Relaxed structures: SnHfSiO6

A uniaxial stress strained SnHfSiO6 along [010]. Positive strain is tensile. Indices refer to the conventional cell of the ordered crystal (P2). The atoms and the rest of the lattice relaxed, so that the only stress is the imposed one.

SnHfSiO6 (P2), -3% uniaxial strain along [010], relaxed in LDA (VASP):
{"group": "P2", "cell": {"a": 5.637, "b": 6.092, "c": 5.719, "beta": 116.35}, "sites": [["Hf", "1c", 0.5, 0.6599, 0], ["O", "2e", 0.1963, 0.8388, 0.8066], ["O", "2e", 0.2372, 0.1804, 0.4151], ["O", "2e", 0.4518, 0.481, 0.2507], ["Si", "1d", 0.5, 0.3292, 0.5], ["Sn", "1b", 0, 0.0107, 0.5]]}

SnHfSiO6 (P2), -1.5% uniaxial strain along [010], relaxed in LDA (VASP):
{"group": "P2", "cell": {"a": 5.597, "b": 6.186, "c": 5.693, "beta": 116.55}, "sites": [["Hf", "1c", 0.5, 0.6585, 0], ["O", "2e", 0.196, 0.8374, 0.8054], ["O", "2e", 0.2357, 0.1825, 0.4149], ["O", "2e", 0.4502, 0.4803, 0.2497], ["Si", "1d", 0.5, 0.3299, 0.5], ["Sn", "1b", 0, 0.0112, 0.5]]}

SnHfSiO6 (P2), +1.5% uniaxial strain along [010], relaxed in LDA (VASP):
{"group": "P2", "cell": {"a": 5.518, "b": 6.374, "c": 5.637, "beta": 116.93}, "sites": [["Hf", "1c", 0.5, 0.6561, 0], ["O", "2e", 0.1955, 0.8351, 0.803], ["O", "2e", 0.2325, 0.1862, 0.4143], ["O", "2e", 0.4474, 0.479, 0.2476], ["Si", "1d", 0.5, 0.3311, 0.5], ["Sn", "1b", 0, 0.0121, 0.5]]}

SnHfSiO6 (P2), +3% uniaxial strain along [010], relaxed in LDA (VASP):
{"group": "P2", "cell": {"a": 5.477, "b": 6.469, "c": 5.607, "beta": 117.12}, "sites": [["Hf", "1c", 0.5, 0.6551, 0], ["O", "2e", 0.1951, 0.8341, 0.8019], ["O", "2e", 0.2309, 0.1878, 0.4138], ["O", "2e", 0.4461, 0.4784, 0.2466], ["Si", "1d", 0.5, 0.3316, 0.5], ["Sn", "1b", 0, 0.0125, 0.5]]}

SnHfSiO6 (P2), +3% uniaxial strain along [010], other dimensions held, relaxed in LDA (VASP):
{"group": "P2", "cell": {"a": 5.558, "b": 6.469, "c": 5.665, "beta": 116.75}, "sites": [["Hf", "1c", 0.5, 0.6548, 0], ["O", "2e", 0.2016, 0.8341, 0.7974], ["O", "2e", 0.2354, 0.1876, 0.4219], ["O", "2e", 0.4468, 0.4787, 0.2475], ["Si", "1d", 0.5, 0.3319, 0.5], ["Sn", "1b", 0, 0.0125, 0.5]]}
